Relaxed structures: Ni2Pd2Cu

In Ni2Pd2Cu, every Ni atom was replaced by Rh or Pt. Each began in the structure of Ni2Pd2Cu, and the atoms and the lattice relaxed within its symmetry.

Ni2Pd2Cu (Cmcm), spin-polarized, relaxed in r2SCAN:
{"group": "Cmcm", "cell": {"a": 3.699, "b": 18.576, "c": 3.673}, "sites": [["Cu", "4c", 0, 0.2499, 0.75], ["Ni", "4c", 0, 0.151, 0.25], ["Ni", "4c", 0, 0.4494, 0.75], ["Pd", "4c", 0, 0.0511, 0.75], ["Pd", "4c", 0, 0.3461, 0.25]]}

Pd2Rh2Cu (Cmcm), relaxed in PBEsol:
{"group": "Cmcm", "cell": {"a": 3.812, "b": 18.542, "c": 3.827}, "sites": [["Cu", "4c", 0, 0.2499, 0.75], ["Pd", "4c", 0, 0.1564, 0.25], ["Pd", "4c", 0, 0.4485, 0.75], ["Rh", "4c", 0, 0.0516, 0.75], ["Rh", "4c", 0, 0.3474, 0.25]]}

Pd2Rh2Cu (Cmcm), relaxed in HSE06:
{"group": "Cmcm", "cell": {"a": 3.807, "b": 18.857, "c": 3.835}, "sites": [["Cu", "4c", 0, 0.2501, 0.75], ["Pd", "4c", 0, 0.1559, 0.25], ["Pd", "4c", 0, 0.4488, 0.75], ["Rh", "4c", 0, 0.051, 0.75], ["Rh", "4c", 0, 0.3489, 0.25]]}

Pd2Pt2Cu (Cmcm), relaxed in PBEsol:
{"group": "Cmcm", "cell": {"a": 3.868, "b": 18.78, "c": 3.88}, "sites": [["Cu", "4c", 0, 0.2499, 0.75], ["Pd", "4c", 0, 0.157, 0.25], ["Pd", "4c", 0, 0.4481, 0.75], ["Pt", "4c", 0, 0.0524, 0.75], ["Pt", "4c", 0, 0.3433, 0.25]]}

Pd2Pt2Cu (Cmcm), relaxed in HSE06:
{"group": "Cmcm", "cell": {"a": 3.91, "b": 19.336, "c": 3.808}, "sites": [["Cu", "4c", 0, 0.2502, 0.75], ["Pd", "4c", 0, 0.0525, 0.75], ["Pd", "4c", 0, 0.3445, 0.25], ["Pt", "4c", 0, 0.1565, 0.25], ["Pt", "4c", 0, 0.4491, 0.75]]}

Pd2Rh2Cu (Cmcm), held on the lattice of Ni2Pd2Cu, relaxed in r2SCAN:
{"group": "Cmcm", "cell": {"a": 3.7, "b": 18.575, "c": 3.673}, "sites": [["Cu", "4c", 0, 0.25, 0.75], ["Pd", "4c", 0, 0.0518, 0.75], ["Pd", "4c", 0, 0.3428, 0.25], ["Rh", "4c", 0, 0.1533, 0.25], ["Rh", "4c", 0, 0.4483, 0.75]]}

Pd2Rh2Cu (Cmcm), held on the lattice of Ni2Pd2Cu, relaxed in PBEsol:
{"group": "Cmcm", "cell": {"a": 3.677, "b": 18.472, "c": 3.641}, "sites": [["Cu", "4c", 0, 0.25, 0.75], ["Pd", "4c", 0, 0.0516, 0.75], ["Pd", "4c", 0, 0.3432, 0.25], ["Rh", "4c", 0, 0.153, 0.25], ["Rh", "4c", 0, 0.4482, 0.75]]}

Pd2Rh2Cu (Cmcm), held on the lattice of Ni2Pd2Cu, relaxed in HSE06:
{"group": "Cmcm", "cell": {"a": 3.821, "b": 18.929, "c": 3.675}, "sites": [["Cu", "4c", 0, 0.2495, 0.75], ["Pd", "4c", 0, 0.051, 0.75], ["Pd", "4c", 0, 0.3438, 0.25], ["Rh", "4c", 0, 0.1512, 0.25], ["Rh", "4c", 0, 0.4487, 0.75]]}
